Computed properties of Hf3Zr4Ge (Pmm2)

Hf3Zr4Ge was derived from Hf3Zr4Sn (Pmm2; itself made from HfZr by substitution) by replacing Sn by Ge.

How was it computed?
VASP relaxed the cell in PBE, with PBE PAW potentials (Ge_d, Zr_sv, Hf_pv), a 500 eV cutoff, Gaussian smearing of 0.1 eV. That geometry also served for r2SCAN+rVV10 (VASP). A copy was also relaxed with the machine-learned potential MACE-MPA-0.

Computing times, on virtual CPUs of a shared server
Method | k-points | One run
PBE (VASP) | 12×4×7 | 3.3 min on 4 CPUs
r2SCAN+rVV10 (VASP) | 12×4×7 | 4.9 min on 6 CPUs
MACE-MPA-0 | n/a | under 1 s on 1 CPU
One run is the wall time to compute the 8-atom cell from scratch, at fixed geometry with those k-points, plus any analysis of its bands, orbitals and charges, which differs between methods.

A machine-learned potential finds that this structure, once disturbed, distorts and gains at least 58 meV per atom. The density of states is a broadened average over interpolated bands, and can be 20% or more from the value at the Fermi level itself.

Where are the atoms?
data_Hf3Zr4Ge
_symmetry_space_group_name_H-M 'Pmm2'
_symmetry_Int_Tables_number 25
_cell_length_a 3.232
_cell_length_b 9.977
_cell_length_c 5.448
_cell_angle_alpha 90
_cell_angle_beta 90
_cell_angle_gamma 90
loop_
_atom_site_label
_atom_site_fract_x
_atom_site_fract_y
_atom_site_fract_z
Zr1 0.5 0.2517 0.0013
Zr2 0 0.2365 0.5148
Ge1 0.5 0 0.675
Hf1 0 0.5 0.1614
Hf2 0 0 0.1531
Hf3 0.5 0.5 0.645

What is known of its stability?
At 0 K, MACE-MPA-0 finds it unstable against strain.

What does the calculation predict?
Property | PBE | MACE-MPA-0 | r2SCAN+rVV10
Formation energy (eV/atom) | −0.101 | −0.118 | n/a
Volume per atom (Å³) | 21.96 | 21.79 | n/a
Density of states at E_F (states/eV per atom) | 1.00 | n/a | 0.89

It has no band gap in PBE, and the states at the Fermi level are mainly Zr d and Hf d.